Rb2CaSn2Se4 (C2/m)

This crystal was modelled from Rb2BaSn2Se4 (C2/m) by replacing Ba by Ca.

Method
We optimised the atoms and lattice with plane-wave HSE06 in VASP, keeping the symmetry. For comparison we relaxed it with r2SCAN (VASP), the machine-learned potential PET-OMat-S and PBEsol (GPAW).

Computing times, on virtual CPUs of a shared AMD EPYC server
Method | k-points | One run
HSE06 (VASP) | 4×2×4 | not given
PBEsol (GPAW) | 7×4×7 | 6.3 min on 8 CPUs
r2SCAN (VASP) | 7×4×7 | not given
PET-OMat-S | n/a | under 1 s on 1 CPU
One run is the wall time to compute the 9-atom cell from scratch, at fixed geometry with those k-points, plus any analysis of its bands, orbitals and charges, which differs between methods. Semilocal runs correct the energies, forces and stresses of HSE06 (VASP) for a coarse k-mesh, and a single run's time leaves them out.

The HSE06 k-mesh is coarse, which can put its gap about 0.05 eV off.

Structure
data_Rb2CaSn2Se4
_symmetry_space_group_name_H-M 'C2/m'
_symmetry_Int_Tables_number 12
_cell_length_a 17.852
_cell_length_b 4.213
_cell_length_c 8.814
_cell_angle_alpha 90
_cell_angle_beta 117.65
_cell_angle_gamma 90
loop_
_atom_site_label
_atom_site_fract_x
_atom_site_fract_y
_atom_site_fract_z
Se1 0.1826 0 0.242
Se2 0.4612 0 0.201
Rb1 0.1171 0 0.5451
Sn1 0.6936 0 0.05
Ca1 0 0 0

Stability
At 0 K, PET-OMat-S finds no imaginary vibration in a supercell of 72 atoms.

Properties
Property | HSE06 | r2SCAN | PET-OMat-S | PBEsol
Band gap (eV) | 1.18 | 0.98 | n/a | 0.67
Formation energy (eV/atom) | −1.140 | −1.217 | −1.064 | −1.051
Volume per atom (Å³) | 32.62 | 32.25 | 33.37 | 31.01
Bulk modulus (GPa) | n/a | n/a | 20 | n/a
Harmonic-mean electron mass (m_e) | 0.321 | 0.330 | n/a | 0.291

In HSE06 the gap is indirect.